Computed properties of Li2YScS4 (P2/m)

Li2YScS4 was derived from Li2YScSe4 (P2/m) by replacing Se by S.

GPAW relaxed the cell in PBEsol, with GPAW's PBE PAW data sets, plane waves to 500 eV, Gaussian smearing of 0.02 eV. That geometry also served for the hybrid HSE06 (VASP). A copy was also relaxed with the machine-learned potential SevenNet-0.

Computing times, on virtual CPUs of a shared Intel Xeon server
Method | k-points | One run
PBEsol (GPAW) | 4×7×4 | 93 s on 2 CPUs
r2SCAN (GPAW) | 4×7×4 | 3.9 min on 2 CPUs
LMBJ (VASP) | 4×7×4 | not given
PBE0 (VASP) | 3×4×3 | not given
HSE06 (VASP) | 3×4×3 | not given
SevenNet-0 | n/a | under 1 s on 1 CPU
One run is the wall time to compute the 8-atom cell from scratch, at fixed geometry with those k-points, plus any analysis of its bands, orbitals and charges, which differs between methods.

The formation energy's elemental references include the S8 molecule.

Property | PBEsol | HSE06 | SevenNet-0
Band gap (eV) | 1.50 | 2.58 | n/a
Formation energy (eV/atom) | −1.875 | n/a | −1.813
Volume per atom (Å³) | 18.50 | n/a | 19.26
Bulk modulus (GPa) | 57 | n/a | 50
Harmonic-mean hole mass (m_e) | 0.70 | n/a | n/a
Shear modulus (GPa) | 37 | n/a | 21

In PBEsol the valence edge is mainly S p; the conduction edge is mainly Sc d and Y d. LMBJ in the program VASP disagrees on the harmonic-mean hole mass, giving 0.95 m_e. PBE0 typically makes a semiconductor's gap 0.5 eV too wide. The hybrid PBE0 in the program VASP disagrees on the band gap, giving 3.29 eV.

At 0 K, PBEsol finds no imaginary vibration at the zone centre.

The crystal is monoclinic (P2/m). Its primitive cell in POSCAR format:
Li2YScS4
1.0
6.4229 0 -0.0234
0 3.7597 0
-2.1777 0 6.137
Li Sc S Y
2 1 4 1
Direct
0 0 0
0 0.5 0.5
0.5 0 0.5
0.2502 0 0.7382
0.7498 0 0.2618
0.2564 0.5 0.2633
0.7436 0.5 0.7367
0.5 0.5 0

Li has 6 S at 2.61 to 2.71 Å; Y has 6 S at 2.68 Å; Sc has 6 S at 2.58 to 2.59 Å.